Relaxed structures: Nb3Ru4Al

One point defect at a time was put into Nb3Ru4Al: Nb-on-Al antisite; Nb vacancy (14-fold site); Al-on-Nb antisite (14-fold site). The perfect cell has 32 atoms. Its lattice was held, and the atoms relaxed.

Nb3Ru4Al (P4/mmm), relaxed in PBEsol:
{"group": "P4/mmm", "cell": {"a": 3.066, "c": 12.723}, "sites": [["Al", "1b", 0, 0, 0.5], ["Nb", "1a", 0, 0, 0], ["Nb", "2g", 0, 0, 0.2605], ["Ru", "2h", 0.5, 0.5, 0.1379], ["Ru", "2h", 0.5, 0.5, 0.3829]]}

A neutral Nb-on-Al antisite in Nb3Ru4Al (P4/mmm), 32-atom cell, relaxed in r2SCAN:
{"group": "I4/mmm", "cell": {"a": 6.167, "c": 25.609}, "sites": [["Al", "2b", 0, 0, 0.5], ["Al", "4c", 0, 0.5, 0], ["Nb", "2a", 0, 0, 0], ["Nb", "4d", 0, 0.5, 0.25], ["Nb", "4e", 0, 0, 0.1228], ["Nb", "4e", 0, 0, 0.2497], ["Nb", "4e", 0, 0, 0.3793], ["Nb", "8g", 0, 0.5, 0.1201], ["Ru", "16m", 0.2482, 0.2482, 0.4414], ["Ru", "16m", 0.2484, 0.2484, 0.3196]]}

A neutral Nb-on-Al antisite in Nb3Ru4Al (P4/mmm), 32-atom cell, relaxed in PBEsol:
{"group": "I4/mmm", "cell": {"a": 6.132, "c": 25.446}, "sites": [["Al", "2b", 0, 0, 0.5], ["Al", "4c", 0, 0.5, 0], ["Nb", "2a", 0, 0, 0], ["Nb", "4d", 0, 0.5, 0.25], ["Nb", "4e", 0, 0, 0.1227], ["Nb", "4e", 0, 0, 0.2495], ["Nb", "4e", 0, 0, 0.3787], ["Nb", "8g", 0, 0.5, 0.1207], ["Ru", "16m", 0.2477, 0.2477, 0.4413], ["Ru", "16m", 0.2484, 0.2484, 0.3179]]}

A neutral Nb vacancy (14-fold site) in Nb3Ru4Al (P4/mmm), 32-atom cell, relaxed in r2SCAN:
{"group": "I4/mmm", "cell": {"a": 6.167, "c": 25.609}, "sites": [["Al", "4d", 0, 0.5, 0.25], ["Al", "4e", 0, 0, 0.2504], ["Nb", "2b", 0, 0, 0.5], ["Nb", "4c", 0, 0.5, 0], ["Nb", "4e", 0, 0, 0.1271], ["Nb", "4e", 0, 0, 0.3744], ["Nb", "8g", 0, 0.5, 0.1281], ["Ru", "16m", 0.2468, 0.2468, 0.0618], ["Ru", "16m", 0.2492, 0.2492, 0.1897]]}

A neutral Nb vacancy (14-fold site) in Nb3Ru4Al (P4/mmm), 32-atom cell, relaxed in PBEsol:
{"group": "I4/mmm", "cell": {"a": 6.132, "c": 25.446}, "sites": [["Al", "4d", 0, 0.5, 0.25], ["Al", "4e", 0, 0, 0.2504], ["Nb", "2b", 0, 0, 0.5], ["Nb", "4c", 0, 0.5, 0], ["Nb", "4e", 0, 0, 0.1271], ["Nb", "4e", 0, 0, 0.3747], ["Nb", "8g", 0, 0.5, 0.1276], ["Ru", "16m", 0.2456, 0.2456, 0.0613], ["Ru", "16m", 0.2492, 0.2492, 0.1897]]}

A neutral Al-on-Nb antisite (14-fold site) in Nb3Ru4Al (P4/mmm), 32-atom cell, relaxed in r2SCAN:
{"group": "I4/mmm", "cell": {"a": 6.167, "c": 25.609}, "sites": [["Al", "2a", 0, 0, 0], ["Al", "4d", 0, 0.5, 0.25], ["Al", "4e", 0, 0, 0.2503], ["Nb", "2b", 0, 0, 0.5], ["Nb", "4c", 0, 0.5, 0], ["Nb", "4e", 0, 0, 0.1292], ["Nb", "4e", 0, 0, 0.3714], ["Nb", "8g", 0, 0.5, 0.1296], ["Ru", "16m", 0.2472, 0.2472, 0.0608], ["Ru", "16m", 0.2492, 0.2492, 0.1908]]}

A neutral Al-on-Nb antisite (14-fold site) in Nb3Ru4Al (P4/mmm), 32-atom cell, relaxed in PBEsol:
{"group": "I4/mmm", "cell": {"a": 6.132, "c": 25.446}, "sites": [["Al", "2a", 0, 0, 0], ["Al", "4d", 0, 0.5, 0.25], ["Al", "4e", 0, 0, 0.2503], ["Nb", "2b", 0, 0, 0.5], ["Nb", "4c", 0, 0.5, 0], ["Nb", "4e", 0, 0, 0.1291], ["Nb", "4e", 0, 0, 0.3718], ["Nb", "8g", 0, 0.5, 0.1292], ["Ru", "16m", 0.2468, 0.2468, 0.0609], ["Ru", "16m", 0.2493, 0.2493, 0.1907]]}
